Relaxed structures: BaTe

In BaTe, a fraction x of the Ba atoms was replaced by Sr. Every composition used one cell of 8 atoms with 4 of these sites, and the atoms and the lattice relaxed.

BaSrTe2 (P4/mmm), relaxed in PBE (VASP):
{"group": "P4/mmm", "cell": {"a": 4.885, "c": 6.908}, "sites": [["Ba", "1d", 0.5, 0.5, 0.5], ["Sr", "1a", 0, 0, 0], ["Te", "1b", 0, 0, 0.5], ["Te", "1c", 0.5, 0.5, 0]]}

BaSrTe2 (P4/mmm), relaxed in r2SCAN+D3(BJ) (our DFT code):
{"group": "P4/mmm", "cell": {"a": 4.849, "c": 6.856}, "sites": [["Ba", "1d", 0.5, 0.5, 0.5], ["Sr", "1a", 0, 0, 0], ["Te", "1b", 0, 0, 0.5], ["Te", "1c", 0.5, 0.5, 0]]}
